Relaxed structures: Sn2SeS3

One point defect at a time was put into Sn2SeS3: S vacancy; Se-on-Sn antisite (next to 4 S and 2 Se). The perfect cell has 36 atoms. Its lattice was held, and the atoms relaxed.

Sn2SeS3 (P-3m1), relaxed in PBE+D3(BJ):
{"group": "P-3m1", "cell": {"a": 7.421, "c": 5.874}, "sites": [["S", "6i", 0.1666, 0.3333, 0.7505], ["Se", "2d", "1/3", "2/3", 0.2784], ["Sn", "1a", 0, 0, 0], ["Sn", "3e", 0, 0.5, 0]]}

A neutral S vacancy in Sn2SeS3 (P-3m1), 36-atom cell, relaxed in PBE+D3(BJ):
35
Lattice="-7.4208 0 -5.8744 -3.7104 6.4266 5.8744 3.7104 6.4266 -5.8744" pbc="T T T"
Sn -3.693 6.427 -11.712
Se -5.722 7.63 -7.7
S -3.692 4.048 -7.499
Sn -3.495 6.5 -6.395
Sn -1.886 3.216 -5.861
Sn -5.55 3.253 -5.948
Sn -5.554 9.602 -5.883
Sn -1.932 9.846 -5.61
Sn 0.104 6.263 -5.534
S -5.356 5.488 -4.694
S -7.395 2.161 -4.41
S -3.766 2.154 -4.408
S -7.41 8.497 -4.439
S -3.723 8.59 -4.411
S -0.114 8.555 -4.374
S 1.976 5.272 -4.256
Se -1.914 5.318 -4.195
Se -5.54 11.784 -4.231
Se -5.557 7.48 -1.616
Se -2.026 1.024 -1.494
S -0.046 4.23 -1.513
S -9.337 7.466 -1.49
S -1.905 7.483 -1.487
S -3.798 4.232 -1.381
S -7.364 4.277 -1.44
S -0.019 10.729 -1.426
S -3.697 10.766 -1.382
Sn 0.059 6.416 -0.113
Sn -1.875 3.215 0.035
Sn -3.697 6.446 0.023
Sn -7.458 6.476 -0.014
Sn -1.837 9.584 0.022
S -3.718 8.566 1.487
Se -1.796 5.357 1.617
S -5.566 5.508 1.582

A neutral Se-on-Sn antisite (next to 4 S and 2 Se) in Sn2SeS3 (P-3m1), 36-atom cell, relaxed in PBE+D3(BJ):
36
Lattice="-7.4208 0 -5.8744 -3.7104 6.4266 5.8744 3.7104 6.4266 -5.8744" pbc="T T T"
Se -5.569 7.515 -7.5
S -3.72 4.28 -7.332
S -1.848 7.496 -7.336
Sn -5.572 3.2 -5.866
Sn -1.855 3.213 -5.874
Sn -3.71 6.429 -5.867
Sn 0.023 6.429 -5.882
Sn -5.578 9.66 -5.86
S -7.419 2.094 -4.421
S -3.706 2.141 -4.403
S -5.568 5.348 -4.404
S 1.895 5.377 -4.424
S -7.434 8.569 -4.409
S -3.716 8.576 -4.403
S 0.005 8.573 -4.416
Se -1.835 5.358 -4.241
Se -5.6 11.801 -4.228
Se -1.821 1.052 -1.646
Se -5.585 7.495 -1.633
S -7.425 4.281 -1.458
S -3.705 4.277 -1.471
S 0.013 4.284 -1.466
S -1.853 7.505 -1.47
S -3.715 10.713 -1.471
S -0.002 10.759 -1.453
S -9.316 7.476 -1.45
Se 0 0 0
Sn -5.566 3.213 0
Sn -1.843 3.194 -0.014
Sn -7.444 6.424 0.008
Sn -3.711 6.424 -0.008
Sn 0 6.427 0
Sn -1.849 9.653 -0.009
S -5.573 5.358 1.462
S -3.701 8.573 1.457
Se -1.852 5.338 1.625
